Computed properties of YZnSbO (P4/nmm)

YZnSbO was built from YZnPO (P4/nmm) by replacing P by Sb.

Structure relaxed by r2SCAN in the program VASP. Also run on that structure: G0W0@HSE06 (VASP). Relaxed separately: PBEsol (Quantum ESPRESSO).

Computing times, on virtual CPUs of a shared Intel Xeon server
Method | k-points | One run
r2SCAN (VASP) | 7×7×3 | not given
PBEsol (Quantum ESPRESSO) | 7×7×3 | 2.4 min on 2 CPUs
mBJ (VASP) | 7×7×3 | not given
M06-HF (VASP) | 4×4×2 | not given
HSE06 (VASP) | 4×4×2 | not given
G0W0@HSE06 (VASP) | 3×3×1 | not given
evGW0@r2SCAN (VASP) | 3×3×1 | not given
One run is the wall time to compute the 8-atom cell from scratch, at fixed geometry with those k-points, plus any analysis of its bands, orbitals and charges, which differs between methods. Semilocal runs correct the energies, forces and stresses of HSE06 (VASP) for a coarse k-mesh, and a single run's time leaves them out.

The G0W0@HSE06 k-mesh misses a band edge, which was reached by a step of 0.48 eV along the r2SCAN bands. Spin-orbit coupling is left out of the properties listed below, though the crystal holds Sb.

The crystal is tetragonal (P4/nmm). Its primitive cell in JSON:
{"lattice_angstrom": [[4.0698, 0.0, 0.0], [0.0, 4.0698, 0.0], [0.0, 0.0, 9.4389]], "species": ["O", "O", "Sb", "Sb", "Zn", "Zn", "Y", "Y"], "fractional": [[0.0, 0.0, 0.5], [0.5, 0.5, 0.5], [0.5, 0.0, 0.8119], [0.0, 0.5, 0.1881], [0.0, 0.0, 0.0], [0.5, 0.5, 0.0], [0.5, 0.0, 0.3916], [0.0, 0.5, 0.6084]]}

At 0 K, r2SCAN finds no imaginary vibration at the zone centre.

Property | Method and value
Band gap (eV) | r2SCAN gives 0.47, G0W0@HSE06 gives 1.01, PBEsol gives 0.20
Formation energy (eV/atom) | r2SCAN gives −1.890, PBEsol gives −1.725
Volume per atom (Å³) | r2SCAN gives 19.54, PBEsol gives 18.85
Bulk modulus (GPa) | PBEsol gives 75

In r2SCAN the gap is indirect; the valence edge is mainly Sb p; the conduction edge is mainly Y d and Zn s. The self-consistent evGW0@r2SCAN in the program VASP gives a band gap of 0.94 eV. M06-HF typically makes a semiconductor's gap 4.5 eV too wide. The hybrid M06-HF in the program VASP disagrees on the band gap, giving 5.43 eV. TASK in the program GPAW has no result, as it didn't converge within the allowed steps.